Relaxed structures: Au4Cu2Pd3Sb3

In Au4Cu2Pd3Sb3, every Cu atom was replaced by Co, Ni, Ag or In. Each began in the structure of Au4Cu2Pd3Sb3, and the atoms and the lattice relaxed within its symmetry.

Au4Ag2Pd3Sb3 (P3m1), held on the lattice of Au4Cu2Pd3Sb3, relaxed in PBE:
{"group": "P3m1", "cell": {"a": 4.289, "c": 15.86}, "sites": [["Ag", "1a", 0, 0, 0.3407], ["Ag", "1a", 0, 0, 0.5185], ["Au", "1a", 0, 0, 0.0183], ["Au", "1a", 0, 0, 0.1807], ["Au", "1a", 0, 0, 0.6792], ["Au", "1a", 0, 0, 0.8486], ["Pd", "1b", "1/3", "2/3", 0.1036], ["Pd", "1b", "1/3", "2/3", 0.4011], ["Pd", "1c", "2/3", "1/3", 0.264], ["Sb", "1b", "1/3", "2/3", 0.7498], ["Sb", "1c", "2/3", "1/3", 0.4487], ["Sb", "1c", "2/3", "1/3", 0.9468]]}
